Computed properties of CrCo4Ga3 (P4/mmm)

The starting structure is a calculated one from the Alexandria database (agm005947249).

Our DFT code relaxed the cell in PBEsol, with our DFT code's soft PAW datasets, plane waves to 420 eV, Gaussian smearing of 0.1 eV. That geometry also served for v2-sregTM (VASP). A copy was also relaxed with the machine-learned potential MACE-MPA-0 and r2SCAN (our DFT code).

Computing times, on virtual CPUs of a shared AMD EPYC server
Method | k-points | One run
PBEsol (our DFT code) | 13×13×3 | 57 s on 1 CPU
r2SCAN (our DFT code) | 13×13×3 | 50 s on 2 CPUs
v2-sregTM (VASP) | 13×13×3 | not given
MACE-MPA-0 | n/a | under 1 s on 1 CPU
PBEsol+DMFT (w2dynamics) | 12×12×4 | not given
One run is the wall time to compute the 8-atom cell from scratch, at fixed geometry with those k-points, plus any analysis of its bands, orbitals and charges, which differs between methods. DMFT's k-points and times are for primitive cells, which can have fewer atoms, and one run covers its bands and all the iterations of its loop.

v2-sregTM is a simplified and regularised form of Tao and Mo's meta-GGA. The density of states is a broadened average over interpolated bands, and can be 20% or more from the value at the Fermi level itself. Bulk CrCo4Ga3 was computed with parallel spins. At its relaxed geometry under PBEsol, one antiparallel start ends within 15 meV per magnetic atom, so the true order is left open. The k-mesh alone can make changes of about 3% in the density of states, so its trend here is hardly resolved.

data_CrCo4Ga3
_symmetry_space_group_name_H-M 'P4/mmm'
_symmetry_Int_Tables_number 123
_cell_length_a 2.84
_cell_length_b 2.84
_cell_length_c 11.295
_cell_angle_alpha 90
_cell_angle_beta 90
_cell_angle_gamma 90
loop_
_atom_site_label
_atom_site_fract_x
_atom_site_fract_y
_atom_site_fract_z
Cr1 0 0 0
Co1 0.5 0.5 0.1197
Co2 0.5 0.5 0.3742
Ga1 0 0 0.5
Ga2 0 0 0.2461

Formation energy (eV/atom): PBEsol gives −0.212, MACE-MPA-0 gives −0.175, r2SCAN gives −0.119
Bulk modulus (GPa): PBEsol gives 209, MACE-MPA-0 gives 170
Density of states within 0.4 eV of E_F (states/eV per atom): PBEsol gives 0.72, r2SCAN gives 0.47, v2-sregTM gives 0.55
Shear modulus (GPa): PBEsol gives 76, MACE-MPA-0 gives 68

At 0 K, PBEsol finds no imaginary vibration at the zone centre.